Relaxed structures: Sc2ZnSnN4

In Sc2ZnSnN4, every Sc atom was replaced by Al, Ga, Y or In. Each began in the structure of Sc2ZnSnN4, and the atoms and the lattice relaxed within its symmetry.

Ga2ZnSnN4 (Pm), relaxed in PBEsol (our DFT code):
{"group": "Pm", "cell": {"a": 5.346, "b": 3.278, "c": 5.652, "beta": 90.03}, "sites": [["Ga", "1a", 0.4922, 0, 0.6564], ["Ga", "1b", 0.5012, 0.5, 0.178], ["N", "1a", 0.1313, 0, 0.6578], ["N", "1a", 0.6088, 0, 0.0015], ["N", "1b", 0.1345, 0.5, 0.1725], ["N", "1b", 0.6124, 0.5, 0.5024], ["Sn", "1a", 0.0013, 0, 0.9922], ["Zn", "1b", 0.9911, 0.5, 0.5059]]}

Y2ZnSnN4 (Pm), relaxed in r2SCAN (VASP):
{"group": "Pm", "cell": {"a": 4.77, "b": 3.745, "c": 7.086, "beta": 90.98}, "sites": [["N", "1a", 0.0594, 0, 0.6854], ["N", "1a", 0.5774, 0, 0.991], ["N", "1b", 0.0727, 0.5, 0.1198], ["N", "1b", 0.5961, 0.5, 0.4913], ["Sn", "1a", 0.0503, 0, 0.9804], ["Y", "1a", 0.5427, 0, 0.6578], ["Y", "1b", 0.5661, 0.5, 0.1746], ["Zn", "1b", 0.0081, 0.5, 0.5665]]}

In2ZnSnN4 (Pm), relaxed in PBEsol (our DFT code):
{"group": "Pm", "cell": {"a": 5.603, "b": 3.455, "c": 5.987, "beta": 90.08}, "sites": [["In", "1a", 0.4939, 0, 0.6586], ["In", "1b", 0.5023, 0.5, 0.1758], ["N", "1a", 0.1087, 0, 0.6625], ["N", "1a", 0.6288, 0, 0.9991], ["N", "1b", 0.111, 0.5, 0.1681], ["N", "1b", 0.6349, 0.5, 0.5028], ["Sn", "1a", 0.0001, 0, 0.9912], ["Zn", "1b", 0.993, 0.5, 0.5085]]}
